MoZr2TiN2 (Amm2)

MoZr2TiN2 was modelled from HfZr2TiN2 (Amm2; itself made from Ti2N by substitution) by replacing Hf by Mo.

VASP relaxed the cell in r2SCAN, with PBE PAW potentials (N, Ti_sv, Zr_sv, Mo_sv), a 520 eV cutoff, Gaussian smearing of 0.1 eV. A copy was also relaxed with PBEsol (VASP), the machine-learned potential PET-OMat-S and mBEEF (VASP).

Computing times, on virtual CPUs of a shared AMD EPYC server
Method | k-points | One run
r2SCAN (VASP) | 11×7×7 | 3.7 min on 2 CPUs
PBEsol (VASP) | 11×7×7 | 3.7 min on 1 CPU
mBEEF (VASP) | 11×7×7 | 2.6 min on 4 CPUs
PET-OMat-S | n/a | under 1 s on 1 CPU
One run is the wall time to compute the 6-atom cell from scratch, at fixed geometry with those k-points, plus any analysis of its bands, orbitals and charges, which differs between methods.

Optical values are for the mean permittivity over polarisations, from direct transitions, broadened by 0.1 eV or more, and lack excitons, local fields and phonons. They have a k-mesh of their own (18×12×12), which can leave them a few per cent off. Free electrons have Gaussian fillings of 0.2 eV here, and an assumed damping of 0.1 eV. In tests on known metals, the reflectance of orange or red light was typically 5 points off, but up to 30 in coloured ones such as copper and gold. In tests on known crystals, the index and extinction at 193 nm were typically 0.1 off, and at times 0.6. mBEEF is a meta-GGA that was fitted to molecules, solids and adsorption together. The density of states is a broadened average over interpolated bands, and can be 20% or more from the value at the Fermi level itself.

The crystal is orthorhombic (Amm2). Its primitive cell in POSCAR format:
MoZr2TiN2
1.0
-3.1789 0 0
0 3.8228 -3.4793
0 -3.8228 -3.4793
N Ti Zr Mo
2 1 2 1
Direct
0.5 0.5056 0.5056
0 0.9933 0.9933
0.5 0.7994 0.7994
0 0.7099 0.2885
0 0.2885 0.7099
0.5 0.2033 0.2033

Property | r2SCAN | PBEsol | PET-OMat-S | mBEEF
Formation energy (eV/atom) | −1.183 | −1.201 | −1.086 | −1.087
Volume per atom (Å³) | 14.09 | 13.77 | 14.20 | 13.90
Reflectance at 589 nm (%) | 51.8 | 53.3 | n/a | 52.9
Refractive index at 589 nm | 3.26 | 3.33 | n/a | 3.30
Extinction coefficient at 193 nm | 2.22 | 2.24 | n/a | 2.26
Bulk modulus (GPa) | n/a | n/a | 198 | n/a
Density of states at E_F (states/eV per atom) | 0.53 | 0.58 | n/a | 0.51

It has no band gap in r2SCAN, and the states at the Fermi level are mainly Mo d, Ti d and Zr d.

At 0 K, PET-OMat-S finds no imaginary vibration in a supercell of 48 atoms.